Relaxed structures: MgZnSSe

In MgZnSSe, every Mg atom was replaced by Ca or Cd. Each began in the structure of MgZnSSe, and the atoms and the lattice relaxed within its symmetry.

MgZnSSe (P3m1), relaxed in LDA (VASP):
{"group": "P3m1", "cell": {"a": 3.938, "c": 13.008}, "sites": [["Mg", "1a", 0, 0, 0.2342], ["Mg", "1c", "2/3", "1/3", 0.5064], ["S", "1b", "1/3", "2/3", 0.9436], ["S", "1c", "2/3", "1/3", 0.1723], ["Se", "1a", 0, 0, 0.4293], ["Se", "1c", "2/3", "1/3", 0.7023], ["Zn", "1b", "1/3", "2/3", 0.7667], ["Zn", "1c", "2/3", "1/3", 0.9952]]}

MgZnSSe (P3m1), relaxed in PBEsol (GPAW):
{"group": "P3m1", "cell": {"a": 3.978, "c": 13.124}, "sites": [["Mg", "1a", 0, 0, 0.234], ["Mg", "1c", "2/3", "1/3", 0.5062], ["S", "1b", "1/3", "2/3", 0.9437], ["S", "1c", "2/3", "1/3", 0.1724], ["Se", "1a", 0, 0, 0.4294], ["Se", "1c", "2/3", "1/3", 0.7023], ["Zn", "1b", "1/3", "2/3", 0.7667], ["Zn", "1c", "2/3", "1/3", 0.9953]]}

MgZnSSe (P3m1), relaxed in rSCAN (VASP):
{"group": "P3m1", "cell": {"a": 3.992, "c": 13.136}, "sites": [["Mg", "1a", 0, 0, 0.2345], ["Mg", "1c", "2/3", "1/3", 0.5049], ["S", "1b", "1/3", "2/3", 0.9437], ["S", "1c", "2/3", "1/3", 0.174], ["Se", "1a", 0, 0, 0.4298], ["Se", "1c", "2/3", "1/3", 0.7008], ["Zn", "1b", "1/3", "2/3", 0.7663], ["Zn", "1c", "2/3", "1/3", 0.996]]}

MgZnSSe (P3m1), relaxed in PBE (SIESTA):
{"group": "P3m1", "cell": {"a": 4.069, "c": 13.328}, "sites": [["Mg", "1a", 0, 0, 0.2341], ["Mg", "1c", "2/3", "1/3", 0.5045], ["S", "1b", "1/3", "2/3", 0.9442], ["S", "1c", "2/3", "1/3", 0.1746], ["Se", "1a", 0, 0, 0.4298], ["Se", "1c", "2/3", "1/3", 0.7006], ["Zn", "1b", "1/3", "2/3", 0.7665], ["Zn", "1c", "2/3", "1/3", 0.9957]]}

CaZnSSe (P3m1), unstable to distortion according to a learned potential, relaxed in PBEsol (GPAW):
{"group": "P3m1", "cell": {"a": 4.116, "c": 14.155}, "sites": [["Ca", "1a", 0, 0, 0.2278], ["Ca", "1c", "2/3", "1/3", 0.5201], ["S", "1b", "1/3", "2/3", 0.9417], ["S", "1c", "2/3", "1/3", 0.1492], ["Se", "1a", 0, 0, 0.4259], ["Se", "1c", "2/3", "1/3", 0.7214], ["Zn", "1b", "1/3", "2/3", 0.7782], ["Zn", "1c", "2/3", "1/3", 0.9857]]}

CaZnSSe (P3m1), unstable to distortion according to a learned potential, relaxed in rSCAN (VASP):
{"group": "P3m1", "cell": {"a": 4.156, "c": 14.205}, "sites": [["Ca", "1a", 0, 0, 0.2278], ["Ca", "1c", "2/3", "1/3", 0.5197], ["S", "1b", "1/3", "2/3", 0.9414], ["S", "1c", "2/3", "1/3", 0.1495], ["Se", "1a", 0, 0, 0.4266], ["Se", "1c", "2/3", "1/3", 0.7213], ["Zn", "1b", "1/3", "2/3", 0.7781], ["Zn", "1c", "2/3", "1/3", 0.9856]]}

CaZnSSe (P3m1), unstable to distortion according to a learned potential, relaxed in PBE (SIESTA):
{"group": "P3m1", "cell": {"a": 4.225, "c": 14.282}, "sites": [["Ca", "1a", 0, 0, 0.2268], ["Ca", "1c", "2/3", "1/3", 0.5173], ["S", "1b", "1/3", "2/3", 0.9429], ["S", "1c", "2/3", "1/3", 0.1529], ["Se", "1a", 0, 0, 0.4267], ["Se", "1c", "2/3", "1/3", 0.7193], ["Zn", "1b", "1/3", "2/3", 0.7777], ["Zn", "1c", "2/3", "1/3", 0.9863]]}

CdZnSSe (P3m1), relaxed in LDA (VASP):
{"group": "P3m1", "cell": {"a": 3.989, "c": 13.237}, "sites": [["Cd", "1a", 0, 0, 0.2334], ["Cd", "1c", "2/3", "1/3", 0.5129], ["S", "1b", "1/3", "2/3", 0.9426], ["S", "1c", "2/3", "1/3", 0.1642], ["Se", "1a", 0, 0, 0.4288], ["Se", "1c", "2/3", "1/3", 0.7081], ["Zn", "1b", "1/3", "2/3", 0.7687], ["Zn", "1c", "2/3", "1/3", 0.9912]]}

CdZnSSe (P3m1), relaxed in PBEsol (GPAW):
{"group": "P3m1", "cell": {"a": 4.027, "c": 13.335}, "sites": [["Cd", "1a", 0, 0, 0.2333], ["Cd", "1c", "2/3", "1/3", 0.5122], ["S", "1b", "1/3", "2/3", 0.9427], ["S", "1c", "2/3", "1/3", 0.1651], ["Se", "1a", 0, 0, 0.429], ["Se", "1c", "2/3", "1/3", 0.7076], ["Zn", "1b", "1/3", "2/3", 0.7685], ["Zn", "1c", "2/3", "1/3", 0.9915]]}

CdZnSSe (P3m1), relaxed in rSCAN (VASP):
{"group": "P3m1", "cell": {"a": 4.061, "c": 13.457}, "sites": [["Cd", "1a", 0, 0, 0.2332], ["Cd", "1c", "2/3", "1/3", 0.5126], ["S", "1b", "1/3", "2/3", 0.9423], ["S", "1c", "2/3", "1/3", 0.1641], ["Se", "1a", 0, 0, 0.4291], ["Se", "1c", "2/3", "1/3", 0.7084], ["Zn", "1b", "1/3", "2/3", 0.7689], ["Zn", "1c", "2/3", "1/3", 0.9914]]}

CdZnSSe (P3m1), held on the lattice of MgZnSSe, relaxed in LDA (VASP):
{"group": "P3m1", "cell": {"a": 3.938, "c": 13.008}, "sites": [["Cd", "1a", 0, 0, 0.233], ["Cd", "1c", "2/3", "1/3", 0.5135], ["S", "1b", "1/3", "2/3", 0.9434], ["S", "1c", "2/3", "1/3", 0.1638], ["Se", "1a", 0, 0, 0.4286], ["Se", "1c", "2/3", "1/3", 0.7089], ["Zn", "1b", "1/3", "2/3", 0.7687], ["Zn", "1c", "2/3", "1/3", 0.99]]}

CdZnSSe (P3m1), held on the lattice of MgZnSSe, relaxed in PBEsol (GPAW):
{"group": "P3m1", "cell": {"a": 3.978, "c": 13.124}, "sites": [["Cd", "1a", 0, 0, 0.2331], ["Cd", "1c", "2/3", "1/3", 0.5128], ["S", "1b", "1/3", "2/3", 0.9434], ["S", "1c", "2/3", "1/3", 0.1647], ["Se", "1a", 0, 0, 0.4288], ["Se", "1c", "2/3", "1/3", 0.7083], ["Zn", "1b", "1/3", "2/3", 0.7685], ["Zn", "1c", "2/3", "1/3", 0.9905]]}

CdZnSSe (P3m1), held on the lattice of MgZnSSe, relaxed in rSCAN (VASP):
{"group": "P3m1", "cell": {"a": 3.993, "c": 13.132}, "sites": [["Cd", "1a", 0, 0, 0.2328], ["Cd", "1c", "2/3", "1/3", 0.5132], ["S", "1b", "1/3", "2/3", 0.9432], ["S", "1c", "2/3", "1/3", 0.1641], ["Se", "1a", 0, 0, 0.429], ["Se", "1c", "2/3", "1/3", 0.7094], ["Zn", "1b", "1/3", "2/3", 0.7682], ["Zn", "1c", "2/3", "1/3", 0.9901]]}

CdZnSSe (P3m1), held on the lattice of MgZnSSe, relaxed in PBE (SIESTA):
{"group": "P3m1", "cell": {"a": 4.068, "c": 13.328}, "sites": [["Cd", "1a", 0, 0, 0.2318], ["Cd", "1c", "2/3", "1/3", 0.5115], ["S", "1b", "1/3", "2/3", 0.9443], ["S", "1c", "2/3", "1/3", 0.1657], ["Se", "1a", 0, 0, 0.4287], ["Se", "1c", "2/3", "1/3", 0.7081], ["Zn", "1b", "1/3", "2/3", 0.7691], ["Zn", "1c", "2/3", "1/3", 0.9907]]}
